Relaxed structures: Hf3TiN4

Biaxial strain was applied to Hf3TiN4 in the (001) plane. Positive strain is tensile. The atoms and the rest of the lattice relaxed, so that the only stress is the imposed one.

Hf3TiN4 (I4/mmm), -1.2% biaxial strain in the (001) plane, relaxed in PBE (VASP):
{"group": "I4/mmm", "cell": {"a": 4.428, "c": 8.993}, "sites": [["Hf", "2b", 0, 0, 0.5], ["Hf", "4d", 0, 0.5, 0.25], ["N", "4c", 0, 0.5, 0], ["N", "4e", 0, 0, 0.2499], ["Ti", "2a", 0, 0, 0]]}

Hf3TiN4 (I4/mmm), +1.2% biaxial strain in the (001) plane, relaxed in PBE (VASP):
{"group": "I4/mmm", "cell": {"a": 4.536, "c": 8.907}, "sites": [["Hf", "2b", 0, 0, 0.5], ["Hf", "4d", 0, 0.5, 0.25], ["N", "4c", 0, 0.5, 0], ["N", "4e", 0, 0, 0.2495], ["Ti", "2a", 0, 0, 0]]}

Hf3TiN4 (I4/mmm), +2.4% biaxial strain in the (001) plane, relaxed in PBE (VASP):
{"group": "I4/mmm", "cell": {"a": 4.59, "c": 8.866}, "sites": [["Hf", "2b", 0, 0, 0.5], ["Hf", "4d", 0, 0.5, 0.25], ["N", "4c", 0, 0.5, 0], ["N", "4e", 0, 0, 0.2493], ["Ti", "2a", 0, 0, 0]]}

Hf3TiN4 (I4/mmm), +2.4% biaxial strain in the (001) plane, other dimensions held, relaxed in PBE (VASP):
{"group": "I4/mmm", "cell": {"a": 4.59, "c": 8.949}, "sites": [["Hf", "2b", 0, 0, 0.5], ["Hf", "4d", 0, 0.5, 0.25], ["N", "4c", 0, 0.5, 0], ["N", "4e", 0, 0, 0.2499], ["Ti", "2a", 0, 0, 0]]}
